Relaxed structures: MgAl2O4

The amount of P in MgAl2O4 was varied, by putting it in place of one Mg atom in cells of 70, 42 and 28 atoms. In each cell the atoms and the lattice relaxed.

P substituting for Mg in MgAl2O4 (Cmcm), 10% P, spin-polarized, relaxed in HSE06:
{"group": "Amm2", "cell": {"a": 9.452, "b": 13.892, "c": 9.19}, "sites": [["Al", "4c", 0.176, 0, 0.2287], ["Al", "4c", 0.3305, 0, 0.9546], ["Al", "8f", 0.1746, 0.1995, 0.2351], ["Al", "8f", 0.1761, 0.1017, 0.7374], ["Al", "8f", 0.3107, 0.0993, 0.4614], ["Al", "8f", 0.321, 0.2023, 0.9712], ["Mg", "2a", 0, 0, 0.4934], ["Mg", "4d", 0, 0.1011, 0.9883], ["Mg", "4d", 0, 0.2002, 0.4889], ["Mg", "4e", 0.5, 0.1009, 0.2112], ["Mg", "4e", 0.5, 0.1977, 0.724], ["O", "2a", 0, 0, 0.1438], ["O", "2b", 0.5, 0, 0.0511], ["O", "4c", 0.1427, 0, 0.8687], ["O", "4c", 0.2367, 0, 0.5922], ["O", "4c", 0.3574, 0, 0.3309], ["O", "4d", 0, 0.1016, 0.6512], ["O", "4d", 0, 0.2003, 0.1474], ["O", "4e", 0.5, 0.0936, 0.5471], ["O", "4e", 0.5, 0.2053, 0.0576], ["O", "8f", 0.1364, 0.0995, 0.3668], ["O", "8f", 0.1373, 0.2028, 0.8714], ["O", "8f", 0.2494, 0.1017, 0.1023], ["O", "8f", 0.2495, 0.1978, 0.6006], ["O", "8f", 0.3542, 0.108, 0.8371], ["O", "8f", 0.3584, 0.198, 0.3339], ["P", "2b", 0.5, 0, 0.6649]]}

P substituting for Mg in MgAl2O4 (Cmcm), 10% P, spin-polarized, relaxed in PBEsol:
{"group": "Amm2", "cell": {"a": 9.467, "b": 13.949, "c": 9.222}, "sites": [["Al", "4c", 0.1761, 0, 0.2291], ["Al", "4c", 0.3302, 0, 0.9555], ["Al", "8f", 0.1748, 0.1996, 0.2351], ["Al", "8f", 0.1762, 0.1015, 0.7373], ["Al", "8f", 0.3117, 0.0994, 0.4618], ["Al", "8f", 0.3212, 0.2022, 0.9709], ["Mg", "2a", 0, 0, 0.4929], ["Mg", "4d", 0, 0.1009, 0.9883], ["Mg", "4d", 0, 0.2001, 0.4889], ["Mg", "4e", 0.5, 0.1009, 0.2112], ["Mg", "4e", 0.5, 0.1977, 0.7229], ["O", "2a", 0, 0, 0.1442], ["O", "2b", 0.5, 0, 0.0514], ["O", "4c", 0.1422, 0, 0.8694], ["O", "4c", 0.2367, 0, 0.5925], ["O", "4c", 0.358, 0, 0.3306], ["O", "4d", 0, 0.1016, 0.6511], ["O", "4d", 0, 0.2003, 0.1474], ["O", "4e", 0.5, 0.0944, 0.547], ["O", "4e", 0.5, 0.2051, 0.0572], ["O", "8f", 0.1363, 0.0995, 0.3673], ["O", "8f", 0.1373, 0.2027, 0.8718], ["O", "8f", 0.2496, 0.1014, 0.102], ["O", "8f", 0.2497, 0.1979, 0.6007], ["O", "8f", 0.3549, 0.1076, 0.8363], ["O", "8f", 0.3588, 0.1981, 0.3332], ["P", "2b", 0.5, 0, 0.6679]]}

P substituting for Mg in MgAl2O4 (Cmcm), 10% P, spin-polarized, relaxed in r2SCAN:
{"group": "Amm2", "cell": {"a": 9.465, "b": 13.908, "c": 9.203}, "sites": [["Al", "4c", 0.1758, 0, 0.2287], ["Al", "4c", 0.3305, 0, 0.9551], ["Al", "8f", 0.1745, 0.1996, 0.235], ["Al", "8f", 0.176, 0.1016, 0.7374], ["Al", "8f", 0.3108, 0.0994, 0.4615], ["Al", "8f", 0.3212, 0.2023, 0.9713], ["Mg", "2a", 0, 0, 0.4931], ["Mg", "4d", 0, 0.101, 0.988], ["Mg", "4d", 0, 0.2001, 0.4886], ["Mg", "4e", 0.5, 0.1009, 0.2117], ["Mg", "4e", 0.5, 0.1976, 0.724], ["O", "2a", 0, 0, 0.1439], ["O", "2b", 0.5, 0, 0.0513], ["O", "4c", 0.1424, 0, 0.8688], ["O", "4c", 0.2362, 0, 0.5921], ["O", "4c", 0.3575, 0, 0.331], ["O", "4d", 0, 0.1017, 0.6511], ["O", "4d", 0, 0.2003, 0.1473], ["O", "4e", 0.5, 0.0942, 0.5467], ["O", "4e", 0.5, 0.2052, 0.0577], ["O", "8f", 0.1364, 0.0995, 0.3668], ["O", "8f", 0.1372, 0.2028, 0.8713], ["O", "8f", 0.2493, 0.1016, 0.1023], ["O", "8f", 0.2495, 0.1978, 0.6006], ["O", "8f", 0.3541, 0.1079, 0.8373], ["O", "8f", 0.3585, 0.1981, 0.3339], ["P", "2b", 0.5, 0, 0.6651]]}

P substituting for Mg in MgAl2O4 (Cmcm), 16.7% P, spin-polarized, relaxed in HSE06:
{"group": "Amm2", "cell": {"a": 9.53, "b": 8.345, "c": 9.205}, "sites": [["Al", "4c", 0.1688, 0, 0.6905], ["Al", "4c", 0.3254, 0, 0.9641], ["Al", "8f", 0.1933, 0.1652, 0.1989], ["Al", "8f", 0.3255, 0.168, 0.47], ["Mg", "2b", 0.5, 0, 0.2249], ["Mg", "4d", 0, 0.1689, 0.9575], ["Mg", "4e", 0.5, 0.1673, 0.7223], ["O", "2a", 0, 0, 0.79], ["O", "2b", 0.5, 0, 0.8776], ["O", "4c", 0.1448, 0, 0.0675], ["O", "4c", 0.2643, 0, 0.3278], ["O", "4c", 0.3579, 0, 0.6027], ["O", "4d", 0, 0.1564, 0.2829], ["O", "4e", 0.5, 0.1681, 0.3834], ["O", "8f", 0.147, 0.1786, 0.572], ["O", "8f", 0.2515, 0.1699, 0.8353], ["O", "8f", 0.3661, 0.1645, 0.1015], ["P", "2a", 0, 0, 0.3989]]}

P substituting for Mg in MgAl2O4 (Cmcm), 16.7% P, spin-polarized, relaxed in PBEsol:
{"group": "Amm2", "cell": {"a": 9.537, "b": 8.379, "c": 9.236}, "sites": [["Al", "4c", 0.1691, 0, 0.691], ["Al", "4c", 0.3251, 0, 0.9644], ["Al", "8f", 0.1919, 0.1652, 0.1992], ["Al", "8f", 0.3253, 0.168, 0.47], ["Mg", "2b", 0.5, 0, 0.2247], ["Mg", "4d", 0, 0.1688, 0.9563], ["Mg", "4e", 0.5, 0.1672, 0.7222], ["O", "2a", 0, 0, 0.7899], ["O", "2b", 0.5, 0, 0.8779], ["O", "4c", 0.144, 0, 0.067], ["O", "4c", 0.2642, 0, 0.3281], ["O", "4c", 0.3582, 0, 0.6033], ["O", "4d", 0, 0.1576, 0.2826], ["O", "4e", 0.5, 0.1681, 0.3834], ["O", "8f", 0.1462, 0.1781, 0.5711], ["O", "8f", 0.2509, 0.1695, 0.8351], ["O", "8f", 0.366, 0.1646, 0.102], ["P", "2a", 0, 0, 0.4017]]}

P substituting for Mg in MgAl2O4 (Cmcm), 16.7% P, spin-polarized, relaxed in r2SCAN:
{"group": "Amm2", "cell": {"a": 9.544, "b": 8.355, "c": 9.218}, "sites": [["Al", "4c", 0.1688, 0, 0.6909], ["Al", "4c", 0.3255, 0, 0.9641], ["Al", "8f", 0.1931, 0.1653, 0.199], ["Al", "8f", 0.3257, 0.1679, 0.4699], ["Mg", "2b", 0.5, 0, 0.2247], ["Mg", "4d", 0, 0.169, 0.9577], ["Mg", "4e", 0.5, 0.1672, 0.7219], ["O", "2a", 0, 0, 0.79], ["O", "2b", 0.5, 0, 0.8776], ["O", "4c", 0.1447, 0, 0.0677], ["O", "4c", 0.2647, 0, 0.3278], ["O", "4c", 0.3582, 0, 0.6027], ["O", "4d", 0, 0.1574, 0.2825], ["O", "4e", 0.5, 0.1682, 0.3833], ["O", "8f", 0.1471, 0.1784, 0.5721], ["O", "8f", 0.2515, 0.1698, 0.8353], ["O", "8f", 0.3661, 0.1645, 0.1015], ["P", "2a", 0, 0, 0.3989]]}

P substituting for Mg in MgAl2O4 (Cmcm), 25% P, spin-polarized, relaxed in HSE06:
28
Lattice="-1.3778 4.6191 0 5.5638 0.0159 0 -2.7819 -0.0079 -9.6512" pbc="T T T"
Al -0.001 3.418 -9.171
Al -2.767 3.253 -8.991
O -1.287 2.222 -8.689
O 1.306 2.228 -8.705
P 2.778 0.579 -7.238
Mg 0.014 1.338 -7.238
O -2.842 4.098 -7.238
O 0.058 4.201 -7.238
O -1.287 2.222 -5.788
O 1.306 2.228 -5.772
Al 2.796 3.269 -5.486
Al -0.001 3.418 -5.306
O -0.002 0.023 -4.796
O 1.389 4.592 -4.667
Al -1.377 1.226 -4.085
Al 1.389 1.266 -4.068
O 2.797 2.477 -3.772
O -0.004 2.489 -3.65
Mg 1.419 3.62 -2.479
O 1.398 0.451 -2.41
O 4.18 0.459 -2.416
Mg -1.362 3.612 -2.346
O 2.778 2.497 -1.176
O 0.015 2.469 -1.053
Al 4.171 1.274 -0.757
Al 1.405 1.234 -0.741
O -1.393 4.584 -0.159
O 2.78 0.03 -0.03

P substituting for Mg in MgAl2O4 (Cmcm), 25% P, spin-polarized, relaxed in PBEsol:
28
Lattice="-1.3888 4.6324 0 5.5874 0.0097 0 -2.7937 -0.0048 -9.6388" pbc="T T T"
Al -0.001 3.427 -9.134
Al -2.781 3.274 -8.973
O -1.3 2.219 -8.665
O 1.314 2.223 -8.679
P 2.786 0.611 -7.229
Mg 0.004 1.295 -7.229
O -2.84 4.126 -7.229
O 0.047 4.204 -7.229
O -1.3 2.219 -5.794
O 1.314 2.223 -5.779
Al 2.806 3.283 -5.485
Al -0.001 3.427 -5.325
O -0.003 0.022 -4.801
O 1.395 4.602 -4.67
Al -1.386 1.233 -4.085
Al 1.393 1.27 -4.068
O 2.808 2.488 -3.764
O -0.007 2.5 -3.652
Mg 1.415 3.625 -2.464
O 1.401 0.451 -2.408
O 4.195 0.456 -2.411
Mg -1.379 3.62 -2.356
O 2.787 2.505 -1.168
O 0.014 2.483 -1.055
Al 4.187 1.275 -0.751
Al 1.407 1.238 -0.734
O -1.399 4.597 -0.15
O 2.791 0.026 -0.018

P substituting for Mg in MgAl2O4 (Cmcm), 25% P, spin-polarized, relaxed in r2SCAN:
28
Lattice="-1.3833 4.6257 0 5.5709 0.0114 0 -2.7854 -0.0057 -9.6641" pbc="T T T"
Al -0.002 3.422 -9.179
Al -2.77 3.262 -9.003
O -1.291 2.225 -8.701
O 1.308 2.232 -8.716
P 2.781 0.58 -7.248
Mg 0.011 1.33 -7.248
O -2.837 4.105 -7.248
O 0.05 4.201 -7.248
O -1.291 2.225 -5.796
O 1.308 2.232 -5.781
Al 2.801 3.274 -5.493
Al -0.002 3.422 -5.318
O -0.003 0.022 -4.804
O 1.386 4.599 -4.671
Al -1.382 1.229 -4.089
Al 1.39 1.267 -4.073
O 2.799 2.48 -3.775
O -0.006 2.492 -3.656
Mg 1.414 3.62 -2.48
O 1.397 0.45 -2.413
O 4.182 0.456 -2.419
Mg -1.371 3.615 -2.352
O 2.78 2.498 -1.176
O 0.014 2.474 -1.057
Al 4.175 1.273 -0.759
Al 1.404 1.235 -0.744
O -1.4 4.593 -0.162
O 2.783 0.028 -0.028
